AuBiAsI (R3m)

AuBiAsI was derived from AuSbAsBr (R3m; itself made from CdTe by substitution) by replacing Sb by Bi, then replacing Br by I.

Method
The geometry is from PBE+D3(BJ) (VASP, 450 eV cutoff) under symmetry constraints. Single-point runs followed with the hybrid HSE06@PBE (GPAW) and r2SCAN (GPAW). Values from the machine-learned potential SevenNet-0+D3(BJ) follow a separate relaxation.

Computing times, on virtual CPUs of a shared server
Method | k-points | One run
PBE+D3(BJ) (VASP) | 8×8×8 | not given
r2SCAN (GPAW) | 8×8×8 | 16 min on 4 CPUs
HSE06@PBE (GPAW) | 5×5×5 | 16 min on 4 CPUs
SevenNet-0+D3(BJ) | n/a | under 1 s on 1 CPU
One run is the wall time to compute the 4-atom cell from scratch, at fixed geometry with those k-points, plus any analysis of its bands, orbitals and charges, which differs between methods.

A machine-learned potential finds that this structure, once disturbed, distorts and gains at least 82 meV per atom. The HSE06@PBE k-mesh misses a band edge, which was reached by a step of 0.39 eV along the PBE+D3(BJ) bands. Spin-orbit coupling is left out of the properties listed below, though the crystal holds Bi and I. The formation energy's elemental references include the I2 molecule.

Properties
Property | Method and value
Band gap (eV) | PBE+D3(BJ) gives 0.15, HSE06@PBE gives 0.51, r2SCAN gives 0.28
Formation energy (eV/atom) | PBE+D3(BJ) gives 0.012, SevenNet-0+D3(BJ) gives −0.071
Volume per atom (Å³) | PBE+D3(BJ) gives 33.51, SevenNet-0+D3(BJ) gives 33.36
Highest TO phonon at Γ (cm⁻¹) | PBE+D3(BJ) gives 257, SevenNet-0+D3(BJ) gives 250

Stability
At 0 K, PBE+D3(BJ) finds no imaginary vibration at the zone centre, though SevenNet-0+D3(BJ) finds a vibration that is very soft or unstable.

Structure
The crystal is trigonal (R3m). Its primitive cell in POSCAR format:
AuBiAsI
1.0
-4.145 0 0
2.0725 -3.5896 0
2.0725 1.1965 9.0098
As I Bi Au
1 1 1 1
Direct
0.7845 0.3923 0.1768
0.7433 0.8716 0.6149
0.01 0.005 0.015
0.9622 0.4811 0.4433

Bi has 3 As at 2.80 Å.